Computed properties of Sr6ZrO8 (Fm-3m)

The starting structure is a calculated one from the Alexandria database (agm006047229).

Method
r2SCAN: meta-GGA DFT (our DFT code), gave the structure
HSE06: hybrid DFT (our DFT code), at the r2SCAN geometry
PBEsol: plane-wave DFT (VASP), relaxed for itself

Computing times, on virtual CPUs of a shared AMD EPYC server
Method | k-points | One run
r2SCAN (our DFT code) | 4×4×4 | 22 s on 1 CPU
r2SCAN (VASP) | 4×4×4 | not given
PBEsol (VASP) | 4×4×4 | not given
revTPSS (VASP) | 4×4×4 | not given
HSE06 (our DFT code) | 2×2×2 | 25 s on 1 CPU
DD-PBE0+SOC (our DFT code) | 2×2×2 | 84 s on 2 CPUs
HSE06+BSE (VASP) | 4×4×4 | not given
One run is the wall time to compute the 15-atom cell from scratch, at fixed geometry with those k-points, plus any analysis of its bands, orbitals and charges, which differs between methods. One run of DD-PBE0+SOC (our DFT code) leaves out the run for its permittivity. The time of a method with +BSE in its name includes its semilocal bands and screening, but not the run whose gap it borrows.

For the thermal conductivity, force constants were fitted to randomly displaced supercells, with k-meshes of their own, for the phonons' Boltzmann equation with three-phonon, four-phonon and isotope scattering. The crystal is perfect, ordered and at its 0 K volume, and conduction and scattering by electrons are left out. With r2SCAN or PBEsol, half of about 90 measured crystals came within a fifth and nine in ten within a factor of 2, not counting the softest and most anharmonic, for which no value is given. Heat that tunnels between modes is added, by Wigner's formula. A learned potential lacks long-range dipole forces, and is typically 10 to 25% from DFT.

Structure
data_Sr6ZrO8
_symmetry_space_group_name_H-M 'Fm-3m'
_symmetry_Int_Tables_number 225
_cell_length_a 10.145
_cell_length_b 10.145
_cell_length_c 10.145
_cell_angle_alpha 90
_cell_angle_beta 90
_cell_angle_gamma 90
loop_
_atom_site_label
_atom_site_fract_x
_atom_site_fract_y
_atom_site_fract_z
O1 0.25 0.25 0.25
O2 0 0 0.211
Sr1 0 0.25 0.25
Zr1 0 0 0

Properties
Method | Band gap (eV) | Formation energy (eV/atom) | Volume per atom (Å³) | Mean lattice thermal conductivity at 300 K (W/(m K))
r2SCAN | 4.33 | −3.167 | 17.40 | 5.00
HSE06 | 5.30 | n/a | n/a | n/a
PBEsol | 3.78 | −3.012 | 17.14 | 4.56

In r2SCAN the gap is nearly direct; the valence edge is mainly O p. TASK in the program GPAW has no result, as it didn't converge within the allowed steps. Excitons were added by the Bethe-Salpeter equation (HSE06+BSE, in VASP), on r2SCAN bands moved rigidly to the gap of HSE06. In tests, such excitons' binding energies lay 10 to 90% above those of published calculations. The ions are held still. In a polar crystal their screening weakens the real binding, at times severalfold if it is well under 1 eV. The equation's k-mesh and limited bands can put its refractive index 5% off, or 10% near the absorption edge. HSE06's gap is often 1 to 3 eV too narrow in a wide-gap crystal, and about 1 eV in a thin film, which puts the excitons too low by as much, and an index up to 15% too high. In HSE06+BSE, the lowest direct exciton's binding energy is 0.77 eV, the lowest bright exciton's energy is 4.59 eV and the mean refractive index at 589 nm is 1.92. The binding energy counts from the smallest direct gap, and that exciton is dark or weak.

Stability
At 0 K, r2SCAN finds no imaginary vibration at the zone centre.